Monoclinic Mg2ZnAl6 from first principles

Mg2ZnAl6 was modelled from Ca2ZnAl6 (C2/m) by replacing Ca by Mg.

How was it computed?
The DFT code relaxed the cell in r2SCAN, with the DFT code's soft PAW datasets, plane waves to 500 eV, Gaussian smearing of 0.1 eV. A copy was also relaxed with the hybrid HSE06 and PBEsol.

Computing times, on virtual CPUs of a shared Intel Xeon server
Method | k-points | One run
r2SCAN | 6×6×5 | 65 s on 1 CPU
PBEsol | 6×6×5 | 67 s on 1 CPU
r2SCAN+SOC | 6×6×5 | 2.2 min on 1 CPU
HSE06 | 6×6×5 | 2 min on 2 CPUs
HISS | 6×6×5 | 2.2 min on 2 CPUs
One run is the wall time to compute the 9-atom cell from scratch, at fixed geometry with those k-points, plus any analysis of its bands, orbitals and charges, which differs between methods.

HSE06 tends to make a metal's bands too wide and its moments too large, so a GGA is often nearer to measurement. The density of states is a broadened average over interpolated bands, and can be 20% or more from the value at the Fermi level itself.

Where are the atoms?
data_Mg2ZnAl6
_symmetry_space_group_name_H-M 'C2/m'
_symmetry_Int_Tables_number 12
_cell_length_a 9.538
_cell_length_b 5.605
_cell_length_c 6.152
_cell_angle_alpha 90
_cell_angle_beta 97.15
_cell_angle_gamma 90
loop_
_atom_site_label
_atom_site_fract_x
_atom_site_fract_y
_atom_site_fract_z
Al1 0.1604 0 0.7025
Al2 0.1005 0.2594 0.3435
Mg1 0.3378 0 0.1184
Zn1 0 0 0

What is known of its stability?
At 0 K, PBEsol finds an imaginary vibration in a supercell of 72 atoms, which may only come from too few k-points. In r2SCAN it is unstable against its elements.

What does the calculation predict?
Property | Method and value
Formation energy (eV/atom) | r2SCAN gives 0.052, HSE06 gives 0.043, PBEsol gives 0.042
Volume per atom (Å³) | r2SCAN gives 18.13, HSE06 gives 18.53, PBEsol gives 18.19
Bulk modulus (GPa) | PBEsol gives 65
Density of states at E_F (states/eV per atom) | r2SCAN gives 0.33, HSE06 gives 0.30, PBEsol gives 0.34
Highest phonon at Γ (cm⁻¹) | PBEsol gives 364

It has no band gap in r2SCAN. It has none in HSE06 or HISS either.